Relaxed structures: HfZrTi2N4

Biaxial strain was applied to HfZrTi2N4 in the (001) plane. Positive strain is tensile. Indices refer to the conventional cell of the ordered crystal (Cmmm). On the tetragonal axes of the simpler crystal in which Zr and Hf aren't told apart, (001) is of the type {100}. The atoms and the rest of the lattice relaxed, so that the only stress is the imposed one.

HfZrTi2N4 (Cmmm), relaxed in PW91 (VASP):
{"group": "Cmmm", "cell": {"a": 6.28, "b": 8.858, "c": 3.139}, "sites": [["Hf", "2b", 0, 0.5, 0], ["N", "4h", 0.2451, 0.5, 0.5], ["N", "4i", 0, 0.2521, 0], ["Ti", "4f", 0.25, 0.25, 0.5], ["Zr", "2a", 0, 0, 0]]}

HfZrTi2N4 (Cmmm), +1.5% biaxial strain in the (001) plane, relaxed in r2SCAN (VASP):
{"group": "Cmmm", "cell": {"a": 6.353, "b": 8.96, "c": 3.098}, "sites": [["Hf", "2b", 0, 0.5, 0], ["N", "4h", 0.2438, 0.5, 0.5], ["N", "4i", 0, 0.2527, 0], ["Ti", "4f", 0.25, 0.25, 0.5], ["Zr", "2a", 0, 0, 0]]}

HfZrTi2N4 (Cmmm), +1.5% biaxial strain in the (001) plane, relaxed in PBE (Quantum ESPRESSO):
{"group": "Cmmm", "cell": {"a": 6.372, "b": 8.987, "c": 3.109}, "sites": [["Hf", "2b", 0, 0.5, 0], ["N", "4h", 0.2453, 0.5, 0.5], ["N", "4i", 0, 0.2521, 0], ["Ti", "4f", 0.25, 0.25, 0.5], ["Zr", "2a", 0, 0, 0]]}

HfZrTi2N4 (Cmmm), +1.5% biaxial strain in the (001) plane, relaxed in PW91 (VASP):
{"group": "Cmmm", "cell": {"a": 6.374, "b": 8.99, "c": 3.11}, "sites": [["Hf", "2b", 0, 0.5, 0], ["N", "4h", 0.2448, 0.5, 0.5], ["N", "4i", 0, 0.2523, 0], ["Ti", "4f", 0.25, 0.25, 0.5], ["Zr", "2a", 0, 0, 0]]}

HfZrTi2N4 (Cmmm), +3% biaxial strain in the (001) plane, relaxed in r2SCAN (VASP):
{"group": "Cmmm", "cell": {"a": 6.447, "b": 9.093, "c": 3.071}, "sites": [["Hf", "2b", 0, 0.5, 0], ["N", "4h", 0.2433, 0.5, 0.5], ["N", "4i", 0, 0.253, 0], ["Ti", "4f", 0.25, 0.25, 0.5], ["Zr", "2a", 0, 0, 0]]}

HfZrTi2N4 (Cmmm), +3% biaxial strain in the (001) plane, relaxed in PBE (Quantum ESPRESSO):
{"group": "Cmmm", "cell": {"a": 6.466, "b": 9.12, "c": 3.082}, "sites": [["Hf", "2b", 0, 0.5, 0], ["N", "4h", 0.2449, 0.5, 0.5], ["N", "4i", 0, 0.2523, 0], ["Ti", "4f", 0.25, 0.25, 0.5], ["Zr", "2a", 0, 0, 0]]}

HfZrTi2N4 (Cmmm), +3% biaxial strain in the (001) plane, relaxed in PW91 (VASP):
{"group": "Cmmm", "cell": {"a": 6.468, "b": 9.122, "c": 3.083}, "sites": [["Hf", "2b", 0, 0.5, 0], ["N", "4h", 0.2444, 0.5, 0.5], ["N", "4i", 0, 0.2526, 0], ["Ti", "4f", 0.25, 0.25, 0.5], ["Zr", "2a", 0, 0, 0]]}

HfZrTi2N4 (Cmmm), +4.5% biaxial strain in the (001) plane, relaxed in r2SCAN (VASP):
{"group": "Cmmm", "cell": {"a": 6.54, "b": 9.225, "c": 3.047}, "sites": [["Hf", "2b", 0, 0.5, 0], ["N", "4h", 0.2428, 0.5, 0.5], ["N", "4i", 0, 0.2532, 0], ["Ti", "4f", 0.25, 0.25, 0.5], ["Zr", "2a", 0, 0, 0]]}

HfZrTi2N4 (Cmmm), +4.5% biaxial strain in the (001) plane, relaxed in PBE (Quantum ESPRESSO):
{"group": "Cmmm", "cell": {"a": 6.56, "b": 9.253, "c": 3.057}, "sites": [["Hf", "2b", 0, 0.5, 0], ["N", "4h", 0.2445, 0.5, 0.5], ["N", "4i", 0, 0.2526, 0], ["Ti", "4f", 0.25, 0.25, 0.5], ["Zr", "2a", 0, 0, 0]]}

HfZrTi2N4 (Cmmm), +4.5% biaxial strain in the (001) plane, relaxed in PW91 (VASP):
{"group": "Cmmm", "cell": {"a": 6.562, "b": 9.255, "c": 3.057}, "sites": [["Hf", "2b", 0, 0.5, 0], ["N", "4h", 0.244, 0.5, 0.5], ["N", "4i", 0, 0.2528, 0], ["Ti", "4f", 0.25, 0.25, 0.5], ["Zr", "2a", 0, 0, 0]]}

HfZrTi2N4 (Cmmm), +4.5% biaxial strain in the (001) plane, other dimensions held, relaxed in r2SCAN (VASP):
{"group": "Cmmm", "cell": {"a": 6.54, "b": 9.225, "c": 3.128}, "sites": [["Hf", "2b", 0, 0.5, 0], ["N", "4h", 0.2426, 0.5, 0.5], ["N", "4i", 0, 0.2532, 0], ["Ti", "4f", 0.25, 0.25, 0.5], ["Zr", "2a", 0, 0, 0]]}

HfZrTi2N4 (Cmmm), +4.5% biaxial strain in the (001) plane, other dimensions held, relaxed in PBE (Quantum ESPRESSO):
{"group": "Cmmm", "cell": {"a": 6.56, "b": 9.253, "c": 3.138}, "sites": [["Hf", "2b", 0, 0.5, 0], ["N", "4h", 0.2443, 0.5, 0.5], ["N", "4i", 0, 0.2526, 0], ["Ti", "4f", 0.25, 0.25, 0.5], ["Zr", "2a", 0, 0, 0]]}

HfZrTi2N4 (Cmmm), +4.5% biaxial strain in the (001) plane, other dimensions held, relaxed in PW91 (VASP):
{"group": "Cmmm", "cell": {"a": 6.562, "b": 9.255, "c": 3.138}, "sites": [["Hf", "2b", 0, 0.5, 0], ["N", "4h", 0.2438, 0.5, 0.5], ["N", "4i", 0, 0.2528, 0], ["Ti", "4f", 0.25, 0.25, 0.5], ["Zr", "2a", 0, 0, 0]]}
